Monoclinic InSbTeSSe from first principles

InSbTeSSe was modelled from InSbS2Se (P21/m) by replacing 50% of the S by Te in an ordered pattern.

We optimised the atoms and lattice with plane-wave r2SCAN+D3(BJ) in our DFT code, keeping the symmetry. For comparison we relaxed it with the hybrid HSE06+D3(BJ) (VASP).

Computing times, on virtual CPUs of a shared AMD EPYC server
Method | k-points | One run
r2SCAN+D3(BJ) (our DFT code) | 4×5×3 | 2 min on 1 CPU
r2SCAN+D3(BJ) (VASP) | 4×5×3 | not given
rSCAN (VASP) | 4×5×3 | not given
SCAN+rVV10 (VASP) | 4×5×3 | not given
sX-LDA (VASP) | 3×3×2 | not given
HSE06+D3(BJ) (VASP) | 3×3×2 | not given
One run is the wall time to compute the 10-atom cell from scratch, at fixed geometry with those k-points, plus any analysis of its bands, orbitals and charges, which differs between methods. Semilocal runs correct the energies, forces and stresses of sX-LDA (VASP) and HSE06+D3(BJ) (VASP) for a coarse k-mesh, and a single run's time leaves them out.

A machine-learned potential finds that this structure, once disturbed, distorts and gains at least 77 meV per atom. Spin-orbit coupling is left out of the properties listed below, though the crystal holds Sb and Te. The formation energy's elemental references include the S8 molecule. HSE06+D3(BJ) (VASP): In tests on layered crystals, this functional made a layer's own lattice about 1% too small, and put the layers about 3% too close. The HSE06+D3(BJ) k-mesh is coarse, which can put its gap about 0.05 eV off.

Band gap (eV): r2SCAN+D3(BJ) gives 0.68, HSE06+D3(BJ) gives 0.78
Formation energy (eV/atom): r2SCAN+D3(BJ) gives −0.269, HSE06+D3(BJ) gives −0.224
Volume per atom (Å³): r2SCAN+D3(BJ) gives 30.78, HSE06+D3(BJ) gives 28.13
Harmonic-mean electron mass (m_e): r2SCAN+D3(BJ) gives 0.203

In r2SCAN+D3(BJ) the gap is indirect; the valence edge is mainly S p, Te p and Se p; the conduction edge is mainly Sb p. Local-orbital optB88-vdW in the program CP2K disagrees on the band gap, giving 0.37 eV. rVV10 in our DFT code disagrees on the band gap, giving 0.39 eV.

At 0 K, r2SCAN+D3(BJ) finds it unstable, with imaginary vibration at the zone centre (down to 102i cm⁻¹).

data_InSbTeSSe
_symmetry_space_group_name_H-M 'Pm'
_symmetry_Int_Tables_number 6
_cell_length_a 6.467
_cell_length_b 5.805
_cell_length_c 8.276
_cell_angle_alpha 90
_cell_angle_beta 97.82
_cell_angle_gamma 90
loop_
_atom_site_label
_atom_site_fract_x
_atom_site_fract_y
_atom_site_fract_z
Te1 0.8617 0.5 0.0598
S1 0.1204 0 0.9361
Te2 0.8616 0.5 0.6072
S2 0.0995 0 0.4012
Se1 0.4511 0.5 0.2311
Se2 0.554 0 0.7636
In1 0.1196 0.5 0.3741
In2 0.9156 0 0.6404
Sb1 0.2452 0.5 0.9382
Sb2 0.7711 0 0.0484